Orthorhombic Cd3GeS3Te from first principles

Cd3GeS3Te was derived from Pb3SnS3Te (Amm2; itself made from PbS by substitution) by replacing Pb by Cd, then replacing Sn by Ge.

Method
VASP relaxed the cell in r2SCAN, with PBE PAW potentials (S, Ge_d, Cd, Te), a 500 eV cutoff, Gaussian smearing of 0.1 eV. That geometry also served for the hybrid HSE06 (VASP). A copy was also relaxed with PBEsol (VASP).

Computing times, on virtual CPUs of a shared Intel Xeon server
Method | k-points | One run
r2SCAN (VASP) | 9×6×6 | 4.6 min on 8 CPUs
PBEsol (VASP) | 9×6×6 | 5.2 min on 1 CPU
revTPSS (VASP) | 9×6×6 | 8.7 min on 2 CPUs
OFR2 (VASP) | 9×6×6 | 3.2 min on 2 CPUs
HSE06 (VASP) | 8×6×6 | 55 min on 16 CPUs
HSE06+BSE (VASP) | 8×5×5 | 55 min on 16 CPUs
One run is the wall time to compute the 8-atom cell from scratch, at fixed geometry with those k-points, plus any analysis of its bands, orbitals and charges, which differs between methods. HSE06 (VASP) takes its exact exchange from every second k-point along each axis. The time of a method with +BSE in its name includes its semilocal bands and screening, but not the run whose gap it borrows.

An atom moved by 1.2 Å as the cell relaxed, so its bonds may not be those that it was built with. The cell's proportions changed by 56% as it relaxed. Spin-orbit coupling is left out of the properties listed below, though the crystal holds Te. The formation energy's elemental references include the S8 molecule. Optical values are for the mean permittivity over polarisations, from direct transitions, broadened by 0.1 eV or more, and lack excitons, local fields and phonons. They have a k-mesh of their own (14×10×10), which can leave them a few per cent off. For HSE06 they come from the transitions of r2SCAN, all moved by the difference between the direct gaps, which can jump by a few tenths of an eV where that gap changes its k-point or its bands. The onset of absorption is not the band gap. In tests on known crystals, it was typically 23% too low in PBEsol and 8% too low in r2SCAN, but 9% too high with the hybrid HSE06.

Properties
Property | Method and value
Band gap (eV) | r2SCAN gives 1.09, HSE06 gives 1.50, PBEsol gives 0.78
Formation energy (eV/atom) | r2SCAN gives −0.522, PBEsol gives −0.405
Volume per atom (Å³) | r2SCAN gives 26.37, PBEsol gives 25.29
Onset of strong absorption (10 per μm), in eV | r2SCAN gives 2.30, HSE06 gives 2.61, PBEsol gives 1.90

In r2SCAN the gap is indirect; the valence edge is mainly S p and Ge s. The machine-learned potential SevenNet-l3i5 has no result, as it relaxes the parent to another structure.

Structure
{"space_group": "Amm2 (No. 38)", "abc_angstrom": [4.164, 9.436, 10.736], "angles": [90, 90, 90], "sites": [["S", "2a", 0, 0, 0.7738], ["S", "4e", 0.5, 0.2221, 0.0466], ["Ge", "2b", 0.5, 0, 0.5146], ["Te", "2a", 0, 0, 0.3419], ["Cd", "4d", 0, 0.2423, 0.1813], ["Cd", "2b", 0.5, 0, 0.9139]]}